Relaxed structures from a DFT study of C on Y's site in YOF (R-3m)

They can include metastable forms and reference structures, such as a clean host or a free molecule. Learned potentials proposed many of the starting structures, and made any amorphous part.

A periodic cell (CF22O22Y21, charge +1), relaxed in r2SCAN:
66
Lattice="7.5924 -6.5752 0 -7.5924 -2.1917 6.2998 -1.8981 -7.6711 -6.2998" pbc="T T T"
F -0.102 -8.724 -5.544
Y 3.688 -13.116 -4.743
Y -1.884 -9.988 -4.479
Y 1.895 -9.82 -4.526
O 3.746 -11.051 -4.01
O 0.108 -10.955 -3.97
O -1.947 -7.682 -3.864
O 1.798 -7.596 -3.883
O 2.032 -14.173 -3.827
C -1.93 -6.97 -2.745
O 5.664 -9.803 -2.363
O -1.873 -10.107 -2.334
O -5.731 -9.912 -2.292
O 1.994 -9.866 -2.27
O -3.069 -6.575 -2.323
O -0.777 -6.595 -2.338
O -0.001 -13.16 -2.205
Y 5.728 -7.638 -1.759
Y -3.773 -10.945 -1.705
Y 0.015 -10.914 -1.7
Y 3.875 -10.897 -1.672
Y -0.083 -4.285 -1.666
Y -5.717 -7.777 -1.644
Y 2.02 -7.762 -1.644
F 1.617 -5.632 -1.048
F 2.185 -12.223 -0.896
F -7.559 -8.78 -0.668
F 3.859 -8.765 -0.65
F -0.051 -2.199 -0.673
F -5.743 -12.073 -0.593
F -1.985 -12.132 -0.588
F -3.953 -8.813 -0.63
F 0.231 -8.79 -0.601
F -1.881 -5.036 -0.469
F 0.066 -11.126 0.63
F 3.658 -4.572 0.58
F -1.881 -14.37 0.737
F -5.751 -7.623 0.721
F 5.74 -7.616 0.718
F 2.077 -7.512 0.737
F 0.196 -4.361 0.739
F -3.94 -4.343 0.731
F -3.835 -10.953 0.791
F -1.913 -7.626 0.818
Y -7.519 -8.723 1.628
Y -1.902 -12.063 1.725
Y -3.735 -8.737 1.702
Y -0.024 -8.704 1.693
Y -1.928 -5.504 1.742
Y 3.805 -8.78 1.782
Y -5.716 -5.449 1.781
Y 1.916 -5.469 1.87
O -1.845 -9.876 2.25
O 1.845 -9.815 2.293
O -3.854 -6.565 2.307
O 0.016 -6.538 2.325
O -1.928 -3.3 2.268
O -7.601 -6.645 2.38
O -3.747 -8.784 4.01
O -0.01 -8.725 4.035
O -1.952 -5.481 4.021
O -5.737 -5.434 4.025
Y -3.851 -6.562 4.535
Y -0.038 -6.537 4.564
Y -5.732 -3.281 4.566
F -1.913 -7.627 5.601

A periodic cell (CF22O22Y21, charge -1), relaxed in r2SCAN:
66
Lattice="7.5924 -6.5752 0 -7.5924 -2.1917 6.2998 -1.8981 -7.6711 -6.2998" pbc="T T T"
F -0.266 -8.638 -5.428
Y 3.666 -13.127 -4.78
Y 1.94 -9.858 -4.542
Y -1.909 -9.955 -4.448
O 1.936 -14.21 -3.981
O 3.789 -11.051 -4.018
O 0.098 -10.95 -4.001
O -2.017 -7.507 -3.588
C -2.347 -6.585 -2.69
O 0.384 -6.447 -2.352
O 0.017 -13.173 -2.264
O -1.89 -10.193 -2.326
O 2.016 -9.876 -2.279
O 5.667 -9.814 -2.336
O -3.609 -6.713 -2.305
Y 5.716 -7.676 -1.779
Y -3.804 -10.955 -1.714
Y 3.903 -10.962 -1.713
Y 0.048 -10.938 -1.716
Y -5.712 -7.761 -1.701
Y 1.95 -7.693 -1.713
Y -0.067 -4.453 -1.734
F 2.033 -12.163 -0.807
F -7.545 -8.797 -0.711
F -0.017 -2.218 -0.707
F -1.891 -12.218 -0.586
F -5.844 -11.991 -0.61
F -4 -8.871 -0.609
F 0.187 -8.854 -0.628
F 3.916 -8.731 -0.615
F 1.963 -5.425 -0.577
F -1.891 -5.123 -0.447
F 0.035 -11.036 0.638
F 3.823 -4.357 0.644
F -1.889 -14.484 0.699
F -3.759 -11.059 0.668
F -5.764 -7.632 0.733
F 1.956 -7.631 0.726
F -3.948 -4.345 0.704
F -1.908 -7.636 0.823
F 5.864 -7.597 0.759
F 0.079 -4.33 0.81
Y -1.904 -12.083 1.723
Y -3.755 -8.757 1.681
Y 3.756 -8.794 1.749
Y -0.039 -8.726 1.658
Y -5.736 -5.465 1.746
Y -7.513 -8.737 1.841
Y -1.924 -5.507 1.757
Y 1.893 -5.462 1.77
O -5.621 -9.911 2.219
O -1.876 -9.893 2.247
O 1.832 -9.844 2.307
O -3.846 -6.56 2.288
O -7.64 -6.545 2.277
O 0.011 -6.548 2.314
O -1.974 -3.301 2.269
O -3.765 -8.763 3.986
O -0.03 -8.741 4.004
O -5.739 -5.48 3.99
O -3.848 -2.224 3.973
O -1.945 -5.486 4.058
Y -3.87 -6.576 4.527
Y 0.007 -6.564 4.562
Y -5.764 -3.297 4.56
F -1.948 -7.68 5.579

A periodic cell (CF22O22Y21, charge -3), relaxed in r2SCAN:
66
Lattice="7.5924 -6.5752 0 -7.5924 -2.1917 6.2998 -1.8981 -7.6711 -6.2998" pbc="T T T"
F -0.16 -8.662 -5.525
Y 3.772 -13.133 -4.653
Y 1.895 -9.845 -4.558
Y -1.919 -9.846 -4.422
Y -0.033 -6.55 -4.365
O 3.736 -10.876 -4.056
O 0.051 -10.932 -4.007
O 1.952 -7.721 -4.042
O -1.974 -7.658 -3.739
C -2.366 -6.447 -2.995
O 0.035 -13.14 -2.266
O -1.9 -10.195 -2.304
O 1.967 -9.913 -2.274
O 5.674 -9.81 -2.307
O -3.654 -6.708 -2.329
O 0.444 -6.429 -2.293
Y 3.914 -11.059 -1.803
Y -5.617 -7.709 -1.758
Y -3.796 -10.951 -1.707
Y 0.028 -10.942 -1.71
Y 1.955 -7.74 -1.703
Y 5.709 -7.677 -1.743
Y -0.086 -4.465 -1.705
F -7.538 -8.777 -0.759
F 2.019 -12.149 -0.731
F -0.011 -2.193 -0.695
F -1.886 -12.177 -0.595
F -5.796 -12.014 -0.636
F -4.003 -8.87 -0.588
F 0.151 -8.863 -0.619
F 3.847 -8.802 -0.647
F 2.001 -5.413 -0.544
F -1.905 -5.169 -0.457
F -1.839 -14.364 0.632
F -3.759 -11.003 0.651
F 0.034 -11.031 0.663
F 1.914 -7.658 0.7
F 5.715 -7.677 0.683
F 3.835 -4.34 0.682
F -5.778 -7.652 0.778
F -3.911 -4.384 0.758
F 0.065 -4.332 0.787
F -1.914 -7.643 0.863
Y -1.924 -12.124 1.746
Y -3.787 -8.768 1.701
Y 3.762 -8.798 1.734
Y -0.049 -8.74 1.675
Y -5.726 -5.489 1.767
Y -1.918 -5.494 1.759
Y 1.913 -5.451 1.768
O -1.89 -9.9 2.267
O 1.828 -9.852 2.312
O -3.834 -6.576 2.328
O 3.763 -6.623 2.291
O -7.62 -6.526 2.314
O 0.025 -6.549 2.316
O -1.954 -3.292 2.276
O -3.766 -8.779 4.018
O -0.027 -8.749 4.003
O -5.717 -5.476 4.023
O -3.822 -2.238 3.974
O -1.924 -5.484 4.053
Y -3.842 -6.589 4.574
Y 0.035 -6.562 4.573
Y -5.737 -3.278 4.573
F -1.901 -7.663 5.579

A periodic cell (CF22O22Y21, charge -3, atomic moments summing to 1.3 μB), relaxed in r2SCAN:
66
Lattice="7.5924 -6.5752 0 -7.5924 -2.1917 6.2998 -1.8981 -7.6711 -6.2998" pbc="T T T"
F 0.106 -8.844 -5.658
Y 3.879 -13.209 -4.595
Y 1.976 -9.892 -4.554
Y -1.867 -9.868 -4.52
O -1.871 -7.703 -4.3
O 3.853 -11.053 -3.957
O 0.107 -10.957 -3.994
O 1.961 -7.708 -4.05
O -1.906 -10.09 -2.372
O 0.027 -13.17 -2.273
O 1.966 -9.858 -2.319
O 5.7 -9.81 -2.331
O -3.763 -6.615 -2.319
O 0.217 -6.458 -2.34
Y -3.764 -10.994 -1.788
Y 1.889 -7.667 -1.759
Y 5.695 -7.667 -1.769
Y -0.007 -10.901 -1.74
Y 3.843 -10.943 -1.667
Y -5.699 -7.741 -1.658
Y 0.025 -4.396 -1.742
C -3.572 -6.743 -0.976
F -5.665 -12.092 -0.744
F -1.881 -12.104 -0.699
F 1.774 -11.968 -0.68
F -7.593 -8.811 -0.703
F 3.797 -8.774 -0.712
F 0.003 -2.166 -0.699
F 0.201 -8.85 -0.617
F 1.987 -5.443 -0.636
F -4.155 -9.18 -0.524
F -1.749 -5.016 -0.53
F -1.865 -14.207 0.646
F 5.627 -7.72 0.634
F -3.745 -11.177 0.716
F -0.064 -10.972 0.714
F -5.809 -7.654 0.737
F 1.972 -7.627 0.709
F 3.876 -4.384 0.673
F -3.884 -4.32 0.727
F 0.17 -4.337 0.759
F -1.843 -7.68 0.897
Y -1.899 -12.075 1.738
Y -0.02 -8.752 1.682
Y 3.786 -8.767 1.728
Y -3.774 -8.721 1.659
Y -5.716 -5.481 1.699
Y -1.901 -5.522 1.661
Y -7.596 -8.801 1.811
Y 1.967 -5.464 1.767
O -1.935 -3.319 2.236
O -1.921 -9.871 2.272
O 1.85 -9.869 2.274
O -3.833 -6.553 2.297
O 3.857 -6.576 2.318
O -7.61 -6.546 2.292
O 0.065 -6.548 2.282
O -3.851 -2.235 3.937
O -0.011 -8.759 3.985
O -3.775 -8.748 3.995
O -5.682 -5.471 3.996
O -1.879 -5.538 3.971
Y -3.792 -6.576 4.544
Y 0.028 -6.568 4.539
Y -5.708 -3.3 4.55
F -1.866 -7.683 5.628

A periodic cell (CF22O22Y21, charge -2, atomic moments summing to 0.7 μB), relaxed in r2SCAN:
66
Lattice="7.5924 -6.5752 0 -7.5924 -2.1917 6.2998 -1.8981 -7.6711 -6.2998" pbc="T T T"
F -0.194 -8.658 -5.494
Y 3.737 -13.109 -4.699
Y 1.906 -9.837 -4.555
Y -1.916 -9.886 -4.427
Y 0.003 -6.542 -4.414
O 1.948 -7.706 -4.057
O 0.071 -10.936 -4.005
O 3.75 -10.95 -4.048
O -2.019 -7.634 -3.704
C -2.357 -6.554 -2.851
O 0.029 -13.155 -2.27
O -1.895 -10.2 -2.312
O 1.99 -9.89 -2.281
O 5.667 -9.812 -2.319
O -3.67 -6.732 -2.349
O 0.385 -6.432 -2.324
Y 3.907 -11.026 -1.773
Y 5.706 -7.67 -1.759
Y -3.803 -10.948 -1.712
Y 0.039 -10.936 -1.712
Y -5.664 -7.734 -1.729
Y 1.942 -7.707 -1.711
Y -0.063 -4.438 -1.721
F 2.023 -12.151 -0.763
F -7.55 -8.777 -0.726
F -0.018 -2.193 -0.709
F -1.885 -12.19 -0.592
F -5.81 -12.001 -0.632
F -4.007 -8.873 -0.591
F 0.168 -8.854 -0.624
F 3.872 -8.754 -0.641
F 1.974 -5.409 -0.574
F -1.893 -5.174 -0.482
F -1.874 -14.396 0.67
F -3.763 -11.024 0.665
F 0.032 -11.023 0.653
F 1.931 -7.633 0.71
F 5.772 -7.629 0.711
F -3.917 -4.357 0.715
F 3.83 -4.352 0.665
F -5.774 -7.639 0.755
F -1.914 -7.638 0.847
F 0.064 -4.318 0.789
Y -1.913 -12.092 1.736
Y -3.775 -8.752 1.692
Y 3.764 -8.779 1.732
Y -0.047 -8.727 1.667
Y -5.728 -5.467 1.749
Y -1.92 -5.492 1.745
Y 1.902 -5.448 1.762
O -1.888 -9.892 2.261
O 1.835 -9.839 2.303
O -3.84 -6.555 2.303
O 3.801 -6.566 2.293
O -7.625 -6.526 2.293
O 0.018 -6.539 2.309
O -1.964 -3.288 2.27
O -3.771 -8.759 4.001
O -0.03 -8.736 4.002
O -5.724 -5.467 4.005
O -1.931 -5.479 4.048
O -3.839 -2.219 3.97
Y -3.851 -6.572 4.546
Y 0.019 -6.555 4.561
Y -5.751 -3.278 4.564
F -1.924 -7.662 5.591

A periodic cell (CF22O22Y21, atomic moments summing to 0.7 μB), relaxed in r2SCAN:
66
Lattice="7.5924 -6.5752 0 -7.5924 -2.1917 6.2998 -1.8981 -7.6711 -6.2998" pbc="T T T"
F -0.067 -8.742 -5.587
Y 3.769 -13.137 -4.663
Y -1.883 -9.97 -4.481
Y 1.898 -9.818 -4.545
O 3.738 -11 -4.067
O 0.114 -10.964 -3.991
O -1.901 -7.722 -3.915
O 1.812 -7.599 -3.902
O 2.025 -14.188 -3.834
C -1.896 -7.171 -2.598
O 5.661 -9.809 -2.362
O -3.059 -6.477 -2.425
O -0.695 -6.534 -2.393
O -1.873 -10.197 -2.345
O 1.986 -9.869 -2.287
O -0.009 -13.171 -2.216
Y 5.717 -7.654 -1.751
Y -3.78 -10.959 -1.715
Y 3.886 -10.952 -1.723
Y 0.032 -10.934 -1.715
Y 1.973 -7.762 -1.669
Y -0.105 -4.35 -1.704
Y -5.718 -7.787 -1.645
F 1.664 -5.616 -0.987
F 2.152 -12.223 -0.913
F -7.565 -8.783 -0.668
F 3.829 -8.769 -0.671
F -0.057 -2.225 -0.686
F -1.995 -12.152 -0.583
F -5.726 -12.093 -0.615
F -3.97 -8.823 -0.63
F 0.24 -8.816 -0.583
F -1.891 -5.037 -0.456
F 0.061 -11.107 0.612
F 3.688 -4.566 0.595
F -1.874 -14.34 0.719
F -5.76 -7.629 0.723
F 5.714 -7.636 0.706
F 2.058 -7.535 0.74
F -3.956 -4.344 0.715
F -3.834 -10.931 0.765
F -1.918 -7.633 0.844
F 0.175 -4.375 0.754
Y -1.906 -12.062 1.716
Y -7.577 -8.735 1.687
Y -3.751 -8.736 1.705
Y -0.033 -8.713 1.698
Y -1.925 -5.513 1.741
Y 3.796 -8.781 1.772
Y -5.717 -5.456 1.779
Y 1.93 -5.475 1.852
O -1.857 -9.879 2.254
O 1.836 -9.826 2.298
O -7.594 -6.592 2.334
O -3.854 -6.566 2.307
O 0.021 -6.552 2.322
O -1.946 -3.308 2.264
O -3.757 -8.789 4.01
O -0.016 -8.741 4.036
O -5.732 -5.457 4.025
O -1.946 -5.496 4.019
O -3.848 -2.254 4.006
Y -3.844 -6.579 4.548
Y -0.039 -6.551 4.566
Y -5.742 -3.305 4.571
F -1.9 -7.646 5.626

A periodic cell (CF22O22Y21, charge -3, atomic moments summing to 1.3 μB), relaxed in r2SCAN:
66
Lattice="7.5924 -6.5752 0 -7.5924 -2.1917 6.2998 -1.8981 -7.6711 -6.2998" pbc="T T T"
F 0.069 -8.862 -5.644
Y -1.894 -9.771 -4.611
Y 3.767 -13.14 -4.489
Y 1.899 -9.871 -4.534
O -1.964 -7.589 -4.523
Y -0.054 -6.57 -4.458
O 0 -10.993 -3.979
O 3.824 -10.939 -3.992
O 1.894 -7.7 -4.021
O -0.898 -8.924 -2.568
O 1.945 -9.897 -2.318
O 5.659 -9.795 -2.268
O -4.001 -6.474 -2.305
O 0.21 -6.401 -2.3
O 0.003 -13.146 -2.223
C -1.951 -9.523 -2.172
O 3.741 -6.556 -2.242
Y 3.814 -10.999 -1.708
Y -3.832 -10.898 -1.726
Y 0.066 -10.928 -1.692
Y -5.671 -7.665 -1.697
Y 1.81 -7.69 -1.723
Y 5.634 -7.638 -1.7
Y -0.052 -4.391 -1.676
F -5.676 -12.05 -0.695
F -1.924 -11.968 -0.747
F 3.711 -8.793 -0.664
F -0.052 -2.139 -0.653
F 1.836 -11.988 -0.581
F -7.614 -8.789 -0.642
F 1.931 -5.378 -0.574
F -1.923 -5.263 -0.565
F -4.131 -8.873 -0.502
F 0.344 -8.94 -0.428
F -1.883 -14.046 0.62
F 5.541 -7.718 0.647
F -3.79 -11.006 0.723
F 1.928 -7.569 0.747
F 3.82 -4.353 0.73
F 0.014 -4.339 0.739
F -0.091 -11.009 0.767
F -5.812 -7.583 0.784
F -3.879 -4.373 0.774
F -1.939 -7.635 0.867
Y 3.741 -8.761 1.744
Y -3.833 -8.73 1.743
Y -1.929 -5.473 1.737
Y -1.93 -12.018 1.77
Y -0.079 -8.71 1.752
Y -5.775 -5.456 1.8
Y 1.892 -5.465 1.788
O -1.954 -9.823 2.338
O 1.812 -9.831 2.319
O 3.762 -6.598 2.323
O -3.866 -6.542 2.349
O -0.004 -6.527 2.337
O -1.924 -3.263 2.295
O -7.667 -6.524 2.355
O -1.926 -5.468 4.025
O -3.865 -2.21 3.988
O -0.052 -8.726 4.051
O -5.734 -5.435 4.065
Y -3.835 -6.553 4.596
Y -0.022 -6.53 4.614
Y -5.746 -3.246 4.59
F -1.934 -7.637 5.638

A periodic cell (CF22O22Y21, charge -3), relaxed in r2SCAN:
66
Lattice="7.5924 -6.5752 0 -7.5924 -2.1917 6.2998 -1.8981 -7.6711 -6.2998" pbc="T T T"
F 0.056 -8.856 -5.639
Y -1.941 -9.714 -4.631
Y 3.754 -13.124 -4.483
Y 1.873 -9.872 -4.515
O -1.969 -7.545 -4.535
O 3.807 -10.922 -3.995
O 1.897 -7.697 -4.019
O -0.051 -10.985 -3.942
O -0.867 -9.007 -2.642
O -5.759 -9.88 -2.301
O 1.944 -9.883 -2.299
O 5.664 -9.805 -2.273
O -4.012 -6.447 -2.302
O 0.174 -6.434 -2.306
O 0.014 -13.15 -2.214
C -1.942 -9.499 -2.193
Y 3.808 -10.984 -1.699
Y -3.825 -10.885 -1.718
Y -5.666 -7.66 -1.699
Y 1.819 -7.673 -1.718
Y 5.632 -7.64 -1.708
Y -0.056 -4.413 -1.675
Y 0.048 -10.897 -1.632
F -1.936 -12.019 -0.782
F -5.678 -12.044 -0.689
F 3.724 -8.771 -0.66
F -0.062 -2.128 -0.67
F 1.84 -11.978 -0.555
F -7.619 -8.795 -0.641
F -4.025 -8.848 -0.556
F 1.939 -5.436 -0.595
F -1.931 -5.27 -0.564
F 0.32 -8.896 -0.431
F -1.887 -14.038 0.624
F -3.794 -10.993 0.716
F 5.548 -7.733 0.662
F 0.032 -4.347 0.706
F 3.782 -4.342 0.743
F -0.1 -11.001 0.763
F -5.78 -7.613 0.757
F 1.933 -7.589 0.78
F -3.869 -4.355 0.779
F -1.93 -7.643 0.872
Y -3.823 -8.734 1.732
Y -1.922 -5.479 1.74
Y -1.935 -12.02 1.769
Y -7.643 -8.757 1.827
Y 3.749 -8.764 1.759
Y -0.073 -8.707 1.76
Y -5.768 -5.462 1.802
Y 1.886 -5.451 1.806
O -1.948 -9.832 2.338
O 1.814 -9.844 2.328
O 3.764 -6.598 2.324
O -7.653 -6.527 2.345
O -3.872 -6.544 2.342
O -0.001 -6.524 2.343
O -1.892 -3.308 2.305
O -3.84 -8.745 4.036
O -1.937 -5.485 4.027
O -0.055 -8.728 4.051
O -5.738 -5.447 4.078
Y -3.832 -6.555 4.595
Y -0.017 -6.531 4.619
Y -5.745 -3.254 4.595
F -1.95 -7.647 5.658

A periodic cell (CF44O44Y43, charge +1), relaxed in r2SCAN:
132
Lattice="-1.8981 -1.0959 12.5995 -11.3886 2.1917 -6.2998 3.7962 -10.9587 -6.2998" pbc="T T T"
O -7.585 -8.754 -10.224
C -7.575 -8.052 -9.099
O -6.425 -7.676 -8.686
O -7.573 -4.315 -8.681
Y -3.689 -8.914 -7.96
Y -5.734 -5.391 -8.003
F -4.055 -6.765 -7.312
F -1.878 -9.91 -6.985
F -9.421 -3.281 -6.988
F -7.557 -6.138 -6.804
F -1.992 -5.591 -5.706
F -0.004 -8.808 -5.642
F -3.671 -8.699 -5.596
F -9.607 -5.45 -5.602
F -5.492 -5.451 -5.616
F -7.53 -2.192 -5.629
F -9.541 1.139 -5.576
F -7.565 -8.748 -5.494
Y 1.824 -9.825 -4.741
Y -5.715 -9.842 -4.636
Y -7.554 -6.612 -4.591
Y 0.021 -6.587 -4.55
Y -5.65 -3.313 -4.562
Y -7.564 -0.045 -4.563
Y -1.887 -9.873 -4.511
Y -3.75 -6.578 -4.526
Y -9.451 -3.316 -4.546
O 1.89 -7.753 -3.976
O -5.633 -7.656 -4.016
O -1.828 -7.695 -3.967
O -7.55 -4.404 -4.025
O -3.732 -4.381 -3.978
O -9.418 -1.131 -4.049
O -5.652 -1.122 -4.009
O 2.672 -9.859 -2.369
O -11.361 -0.237 -2.381
O -5.698 -9.86 -2.315
O -1.9 -9.906 -2.258
O -7.559 -6.596 -2.297
O -3.732 -6.592 -2.29
O 0.051 -6.559 -2.256
O -9.447 -3.304 -2.274
O -5.655 -3.317 -2.291
O -1.859 -3.283 -2.295
O -7.521 -0.065 -2.324
O -3.755 -0.016 -2.285
Y -9.458 -7.67 -1.789
Y -5.647 -7.675 -1.777
Y -1.843 -1.111 -1.771
Y -1.841 -7.692 -1.732
Y 1.99 -7.57 -1.688
Y -7.558 -4.406 -1.743
Y -3.75 -4.391 -1.727
Y 0.009 -4.378 -1.743
Y -9.487 -1.081 -1.728
Y -5.641 -1.146 -1.737
F 0.276 -8.933 -0.957
F -7.56 -8.768 -0.706
F -3.777 -8.77 -0.678
F -9.468 -5.533 -0.683
F -5.662 -5.51 -0.688
F -1.88 -5.488 -0.672
F -3.736 -2.201 -0.667
F 0.03 -2.205 -0.697
F -9.287 1.071 -0.668
F -7.509 -2.213 -0.647
F -1.779 -7.744 0.625
F -0.042 -10.906 0.705
F -9.465 -7.75 0.706
F -5.665 -7.702 0.657
F -7.58 -4.444 0.696
F -3.8 -4.402 0.69
F 0.032 -4.41 0.69
F -9.482 -1.107 0.67
F -5.592 -1.059 0.74
F -1.816 -1.053 0.711
Y -7.471 -8.732 1.556
Y -9.465 -5.47 1.708
Y -5.666 -5.482 1.731
Y -1.881 -5.496 1.74
Y -11.375 -2.207 1.708
Y -7.576 -2.177 1.719
Y -3.773 -2.215 1.737
Y -3.773 -8.793 1.75
Y 0.023 -8.764 1.763
Y 0.031 -2.325 1.771
O -1.921 -3.32 2.247
O -1.902 -9.87 2.297
O 1.908 -9.847 2.281
O -7.545 -6.65 2.312
O -3.769 -6.62 2.263
O 0.001 -6.564 2.325
O -9.459 -3.274 2.257
O -5.692 -3.304 2.268
O -11.37 -0.031 2.271
O -7.584 0.016 2.266
O -5.764 -9.815 2.392
O -3.669 0.063 2.413
O -3.761 -8.803 4.029
O 0.017 -8.774 4
O -5.677 -5.482 4.007
O -1.906 -5.495 4.009
O -11.386 -2.209 3.982
O -7.579 -2.174 4.005
O -3.825 -2.244 3.978
Y -1.872 -9.868 4.54
Y -3.779 -6.593 4.546
Y -9.476 -3.242 4.541
Y -11.384 -0.015 4.52
Y -7.621 0.013 4.549
Y 0.013 -6.568 4.569
Y -5.693 -3.315 4.553
Y -1.849 -3.273 4.571
Y -3.857 -0.141 4.649
F 0.026 -10.948 5.596
F -1.864 -7.682 5.634
F -7.604 -4.396 5.577
F -3.787 -4.417 5.628
F -9.518 -1.077 5.618
F -5.689 -1.12 5.632
F -2.043 -1.125 5.62
F 0.009 -4.463 5.654
F 0.039 -6.649 7.026
F -5.691 -3.314 6.964
F -1.865 -3.306 6.975
F -7.629 0.008 7.009
Y -3.776 -4.375 8.013
Y -5.674 -1.113 8.05
Y -1.839 -1.081 7.955
O -1.909 -5.515 8.553
O -3.77 -2.195 8.559
O -1.866 -1.091 10.28

A periodic cell (CF44O44Y43, charge -1), relaxed in r2SCAN:
132
Lattice="-1.8981 -1.0959 12.5995 -11.3886 2.1917 -6.2998 3.7962 -10.9587 -6.2998" pbc="T T T"
O -7.732 -8.583 -9.958
C -8.055 -7.682 -9.043
O -5.325 -7.547 -8.687
O -7.621 -4.333 -8.634
Y -3.788 -8.815 -8.016
Y -5.752 -5.564 -8.045
F -1.871 -9.906 -6.98
F -9.476 -3.303 -6.963
F -3.708 -6.55 -6.894
F -7.596 -6.265 -6.788
F -0.055 -8.763 -5.664
F -3.743 -8.752 -5.577
F -9.6 -5.458 -5.585
F -5.605 -5.477 -5.56
F -1.844 -5.47 -5.574
F -7.555 -2.217 -5.631
F -7.589 -8.763 -5.455
F -9.731 1.214 -5.471
Y 1.73 -9.823 -4.798
Y -5.73 -9.852 -4.62
Y -7.57 -6.61 -4.57
Y -3.772 -6.577 -4.552
Y -5.678 -3.323 -4.567
Y -7.561 -0.045 -4.563
Y -1.941 -9.877 -4.55
Y -0.005 -6.564 -4.536
Y -9.484 -3.308 -4.54
O 1.847 -7.753 -4.019
O -5.653 -7.666 -3.983
O -1.865 -7.691 -3.979
O -7.585 -4.393 -4.004
O -3.767 -4.387 -3.982
O -9.444 -1.121 -4.045
O -5.668 -1.131 -4.015
O -11.394 -0.268 -2.36
O 2.073 -10.013 -2.349
O -5.692 -9.874 -2.301
O -1.904 -9.902 -2.276
O -7.587 -6.585 -2.279
O -3.756 -6.588 -2.261
O 0.041 -6.585 -2.26
O -9.485 -3.31 -2.27
O -5.677 -3.31 -2.276
O -1.888 -3.298 -2.285
O -7.553 -0.047 -2.321
O -3.786 -0.02 -2.311
Y -9.472 -7.674 -1.752
Y -1.872 -1.118 -1.773
Y -5.682 -7.687 -1.737
Y -1.858 -7.694 -1.729
Y 1.994 -7.672 -1.715
Y -7.589 -4.393 -1.732
Y -3.778 -4.402 -1.725
Y 0.017 -4.389 -1.712
Y -9.499 -1.071 -1.717
Y -5.685 -1.115 -1.743
F 0.118 -8.867 -0.811
F -7.555 -8.774 -0.701
F -3.798 -8.778 -0.677
F -9.507 -5.534 -0.663
F -5.695 -5.506 -0.689
F -1.876 -5.483 -0.662
F -7.57 -2.196 -0.671
F -3.741 -2.172 -0.657
F 0.007 -2.218 -0.706
F -9.322 1 -0.625
F -1.836 -7.713 0.645
F -0.042 -10.922 0.707
F -9.519 -7.819 0.672
F -5.697 -7.68 0.709
F -7.611 -4.38 0.659
F -3.832 -4.395 0.672
F 0.003 -4.38 0.723
F -9.512 -1.142 0.712
F -5.68 -1.107 0.7
F -1.773 -1.027 0.718
Y -3.798 -8.796 1.721
Y 0.004 -8.765 1.749
Y -9.508 -5.494 1.731
Y -5.712 -5.493 1.733
Y -1.913 -5.492 1.749
Y -7.615 -2.2 1.728
Y -3.825 -2.224 1.73
Y -7.516 -8.731 1.801
Y -0.011 -2.279 1.822
Y -11.386 -2.204 1.75
O -5.634 -9.941 2.205
O -7.627 -6.532 2.233
O -1.962 -3.308 2.247
O -1.912 -9.875 2.28
O 1.884 -9.853 2.302
O -3.792 -6.598 2.273
O -0.024 -6.565 2.322
O -9.488 -3.301 2.285
O -5.725 -3.305 2.284
O -11.4 -0.03 2.314
O -7.605 -0.014 2.28
O -3.787 0.022 2.292
O -3.796 -8.781 3.992
O -0.007 -8.773 4.006
O -5.711 -5.509 3.991
O -1.921 -5.485 4.016
O -11.373 -2.203 4.031
O -7.614 -2.187 4.03
O -3.838 -2.227 3.963
Y -1.924 -9.862 4.512
Y -3.822 -6.596 4.564
Y -0.019 -6.567 4.575
Y -9.492 -3.293 4.573
Y -5.721 -3.335 4.561
Y -1.887 -3.28 4.582
Y -3.806 -0.103 4.588
Y -11.399 0.008 4.568
Y -7.611 -0.002 4.557
F -0.053 -10.959 5.558
F -1.904 -7.686 5.614
F -7.595 -4.412 5.607
F -3.829 -4.399 5.62
F -5.646 -1.14 5.597
F -0.007 -4.466 5.68
F -2.084 -1.197 5.678
F -9.57 -1.048 5.673
F -7.534 -0.059 6.936
F -0.015 -6.633 7.024
F -5.695 -3.31 6.984
F -1.888 -3.348 7.006
Y -3.78 -4.396 8.037
Y -5.682 -1.119 8.027
Y -1.863 -1.081 7.982
O -1.889 -5.493 8.63
O -3.778 -2.205 8.575
O -1.897 -1.09 10.31
